LaZrSi2 (Pmn21)

This crystal was derived from LaTiSi2 (Pmn21; itself made from LaSi by substitution) by replacing Ti by Zr.

Structure relaxed by PBE in the program VASP. Relaxed separately: the machine-learned potential PET-OMat-S.

Computing times, on virtual CPUs of a shared server
Method | k-points | One run
PBE (VASP) | 10×5×7 | 2.5 min on 2 CPUs
SCAN (VASP) | 10×5×7 | 6.2 min on 2 CPUs
PET-OMat-S | n/a | under 1 s on 1 CPU
One run is the wall time to compute the 8-atom cell from scratch, at fixed geometry with those k-points, plus any analysis of its bands, orbitals and charges, which differs between methods.

The density of states is a broadened average over interpolated bands, and can be 20% or more from the value at the Fermi level itself.

Property | Method and value
Formation energy (eV/atom) | PBE gives −0.759, PET-OMat-S gives −0.752
Volume per atom (Å³) | PBE gives 21.36, PET-OMat-S gives 21.28
Bulk modulus (GPa) | PET-OMat-S gives 90
Density of states at E_F (states/eV per atom) | PBE gives 0.56

It has no band gap in PBE, and the states at the Fermi level are mainly Zr d and La d. PBE in the program GPAW has no result, as it didn't converge within the allowed steps.

At 0 K, PET-OMat-S finds no imaginary vibration in a supercell of 32 atoms.

data_LaZrSi2
_symmetry_space_group_name_H-M 'Pmn21'
_symmetry_Int_Tables_number 31
_cell_length_a 3.844
_cell_length_b 7.967
_cell_length_c 5.579
_cell_angle_alpha 90
_cell_angle_beta 90
_cell_angle_gamma 90
loop_
_atom_site_label
_atom_site_fract_x
_atom_site_fract_y
_atom_site_fract_z
Si1 0 0.1864 0.865
Si2 0 0.7426 0.6326
Zr1 0 0.0623 0.3815
La1 0 0.5718 0.1209